Relaxed structures: Ag5PO4Se

In Ag5PO4Se, one P atom in 4 was replaced by Si, Sn or Sb. All runs used one cell of 44 atoms, in which the atoms and the lattice relaxed.

Ag5PO4Se (P4/nmm), relaxed in r2SCAN+D3(BJ)-ATM:
{"group": "P4/nmm", "origin": 2, "cell": {"a": 6.832, "c": 7.264}, "sites": [["Ag", "2c", 0.25, 0.25, 0.9676], ["Ag", "8j", 0.032, 0.032, 0.6934], ["O", "8i", 0.0647, 0.75, 0.8772], ["P", "2a", 0.25, 0.75, 0], ["Se", "2c", 0.25, 0.25, 0.4887]]}

Si substituting for P in Ag5PO4Se (P4/nmm), 1 in 4, relaxed in r2SCAN:
{"group": "I-42m", "cell": {"a": 9.732, "c": 14.491}, "sites": [["Ag", "8i", 0.2475, 0.2475, 0.986], ["Ag", "16j", 0.0314, 0.2409, 0.8482], ["Ag", "16j", 0.034, 0.2526, 0.3492], ["O", "8i", 0.0922, 0.0922, 0.5616], ["O", "8i", 0.0977, 0.0977, 0.0648], ["O", "16j", 0.0916, 0.4081, 0.562], ["P", "2b", 0, 0, 0.5], ["P", "4c", 0, 0.5, 0], ["Se", "8i", 0.25, 0.25, 0.247], ["Si", "2a", 0, 0, 0]]}

Si substituting for P in Ag5PO4Se (P4/nmm), 1 in 4, relaxed in PBEsol:
{"group": "I-42m", "cell": {"a": 9.614, "c": 14.343}, "sites": [["Ag", "8i", 0.2469, 0.2469, 0.9829], ["Ag", "16j", 0.0322, 0.2413, 0.8462], ["Ag", "16j", 0.0357, 0.2529, 0.3479], ["O", "8i", 0.0939, 0.0939, 0.5626], ["O", "8i", 0.0995, 0.0995, 0.066], ["O", "16j", 0.0931, 0.4063, 0.563], ["P", "2b", 0, 0, 0.5], ["P", "4c", 0, 0.5, 0], ["Se", "8i", 0.2499, 0.2499, 0.2439], ["Si", "2a", 0, 0, 0]]}

Si substituting for P in Ag5PO4Se (P4/nmm), 1 in 4, relaxed in r2SCAN+D3(BJ)-ATM:
{"group": "I-42m", "cell": {"a": 9.675, "c": 14.436}, "sites": [["Ag", "8i", 0.2476, 0.2476, 0.9851], ["Ag", "16j", 0.0314, 0.2414, 0.8476], ["Ag", "16j", 0.0339, 0.2526, 0.3484], ["O", "8i", 0.0926, 0.0926, 0.5618], ["O", "8i", 0.0982, 0.0982, 0.0649], ["O", "16j", 0.092, 0.4076, 0.5622], ["P", "2b", 0, 0, 0.5], ["P", "4c", 0, 0.5, 0], ["Se", "8i", 0.2498, 0.2498, 0.7453], ["Si", "2a", 0, 0, 0]]}

Sn substituting for P in Ag5PO4Se (P4/nmm), 1 in 4, relaxed in r2SCAN:
{"group": "I-42m", "cell": {"a": 9.84, "c": 14.55}, "sites": [["Ag", "8i", 0.2494, 0.2494, 0.4859], ["Ag", "16j", 0.0325, 0.2529, 0.3508], ["Ag", "16j", 0.0342, 0.2476, 0.8468], ["O", "8i", 0.0913, 0.0913, 0.5613], ["O", "8i", 0.1144, 0.1144, 0.0781], ["O", "16j", 0.0903, 0.4087, 0.5617], ["P", "2b", 0, 0, 0.5], ["P", "4c", 0, 0.5, 0], ["Se", "8i", 0.2486, 0.2486, 0.2503], ["Sn", "2a", 0, 0, 0]]}

Sn substituting for P in Ag5PO4Se (P4/nmm), 1 in 4, relaxed in PBEsol:
{"group": "I-42m", "cell": {"a": 9.718, "c": 14.39}, "sites": [["Ag", "8i", 0.2496, 0.2496, 0.9832], ["Ag", "16j", 0.0343, 0.253, 0.3495], ["Ag", "16j", 0.0356, 0.2471, 0.8448], ["O", "8i", 0.0931, 0.0931, 0.5623], ["O", "8i", 0.1162, 0.1162, 0.0797], ["O", "16j", 0.0919, 0.407, 0.5629], ["P", "2b", 0, 0, 0.5], ["P", "4c", 0, 0.5, 0], ["Se", "8i", 0.2479, 0.2479, 0.2468], ["Sn", "2a", 0, 0, 0]]}

Sn substituting for P in Ag5PO4Se (P4/nmm), 1 in 4, relaxed in r2SCAN+D3(BJ)-ATM:
{"group": "I-42m", "cell": {"a": 9.783, "c": 14.489}, "sites": [["Ag", "8i", 0.2494, 0.2494, 0.4849], ["Ag", "16j", 0.0323, 0.2524, 0.3498], ["Ag", "16j", 0.0343, 0.248, 0.8462], ["O", "8i", 0.0917, 0.0917, 0.5615], ["O", "8i", 0.1149, 0.1149, 0.0783], ["O", "16j", 0.0907, 0.4083, 0.562], ["P", "2b", 0, 0, 0.5], ["P", "4c", 0, 0.5, 0], ["Se", "8i", 0.2489, 0.2489, 0.2486], ["Sn", "2a", 0, 0, 0]]}

Sb substituting for P in Ag5PO4Se (P4/nmm), 1 in 4, relaxed in r2SCAN:
{"group": "I-42m", "cell": {"a": 9.842, "c": 14.592}, "sites": [["Ag", "8i", 0.2472, 0.2472, 0.4847], ["Ag", "16j", 0.0309, 0.2481, 0.3479], ["Ag", "16j", 0.0341, 0.2601, 0.8468], ["O", "8i", 0.0912, 0.0912, 0.5611], ["O", "8i", 0.1101, 0.1101, 0.0752], ["O", "16j", 0.0904, 0.4082, 0.5612], ["P", "2b", 0, 0, 0.5], ["P", "4c", 0, 0.5, 0], ["Sb", "2a", 0, 0, 0], ["Se", "8i", 0.2487, 0.2487, 0.7491]]}

Sb substituting for P in Ag5PO4Se (P4/nmm), 1 in 4, relaxed in PBEsol:
{"group": "I-42m", "cell": {"a": 9.727, "c": 14.423}, "sites": [["Ag", "8i", 0.2478, 0.2478, 0.4822], ["Ag", "16j", 0.0326, 0.2487, 0.3467], ["Ag", "16j", 0.0362, 0.2582, 0.8454], ["O", "8i", 0.0929, 0.0929, 0.5622], ["O", "8i", 0.112, 0.112, 0.0769], ["O", "16j", 0.0921, 0.4067, 0.5624], ["P", "2b", 0, 0, 0.5], ["P", "4c", 0, 0.5, 0], ["Sb", "2a", 0, 0, 0], ["Se", "8i", 0.2495, 0.2495, 0.7457]]}

Sb substituting for P in Ag5PO4Se (P4/nmm), 1 in 4, relaxed in r2SCAN+D3(BJ)-ATM:
{"group": "I-42m", "cell": {"a": 9.785, "c": 14.533}, "sites": [["Ag", "8i", 0.2472, 0.2472, 0.4838], ["Ag", "16j", 0.0308, 0.2481, 0.3472], ["Ag", "16j", 0.0343, 0.2601, 0.8461], ["O", "8i", 0.0916, 0.0916, 0.5613], ["O", "8i", 0.1105, 0.1105, 0.0755], ["O", "16j", 0.0908, 0.4078, 0.5614], ["P", "2b", 0, 0, 0.5], ["P", "4c", 0, 0.5, 0], ["Sb", "2a", 0, 0, 0], ["Se", "8i", 0.2487, 0.2487, 0.7474]]}
